Crystal record: InAl5As4Bi2 (P3m1)

This crystal was built from InAl5As4Sb2 (P3m1; itself made from AlAs by substitution) by replacing Sb by Bi.

Method
We optimised the atoms and lattice with plane-wave r2SCAN in our DFT code, keeping the symmetry. For comparison we relaxed it with PBEsol (our DFT code) and the machine-learned potential PET-OMAD-S.

Computing times, on virtual CPUs of a shared AMD EPYC server
Method | k-points | One run
r2SCAN (our DFT code) | 9×9×2 | 94 s on 1 CPU
PBEsol (our DFT code) | 9×9×2 | 73 s on 1 CPU
mTASK (VASP) | 9×9×2 | not given
LAK (VASP) | 9×9×2 | not given
HSE06 (our DFT code) | 9×9×2 | 80 s on 8 CPUs
PET-OMAD-S | n/a | under 1 s on 1 CPU
One run is the wall time to compute the 12-atom cell from scratch, at fixed geometry with those k-points, plus any analysis of its bands, orbitals and charges, which differs between methods.

A machine-learned potential finds that this structure, once disturbed, distorts and gains at least 13 meV per atom. The density of states is a broadened average over interpolated bands, and can be 20% or more from the value at the Fermi level itself.

Structure
The crystal is trigonal, P3m1 (No. 156), with a = 4.188 Å, c = 20.997 Å. Its sites are Al 1a (0, 0, 0.0168), 1b (1/3, 2/3, 0.1707), 1a (0, 0, 0.3244), 1b (1/3, 2/3, 0.4776), 1a (0, 0, 0.6603); As 1a (0, 0, 0.1347), 1b (1/3, 2/3, 0.2886), 1a (0, 0, 0.4427), 1b (1/3, 2/3, 0.9814); In 1b (1/3, 2/3, 0.8562); Bi 1b (1/3, 2/3, 0.6085), 1a (0, 0, 0.7901).

Stability
At 0 K, PBEsol finds no imaginary vibration at the zone centre, though PET-OMAD-S finds a vibration that is very soft or unstable.

Properties
Property | r2SCAN | PBEsol | PET-OMAD-S
Formation energy (eV/atom) | −0.313 | −0.161 | −0.172
Volume per atom (Å³) | 26.58 | 26.37 | 26.32
Bulk modulus (GPa) | n/a | 56 | 54
Density of states within 0.4 eV of E_F (states/eV per atom) | 0.13 | 0.18 | n/a
Shear modulus (GPa) | n/a | 19 | 22

It has no band gap in r2SCAN, and the states at the Fermi level are mainly Al p, Bi p and Al s.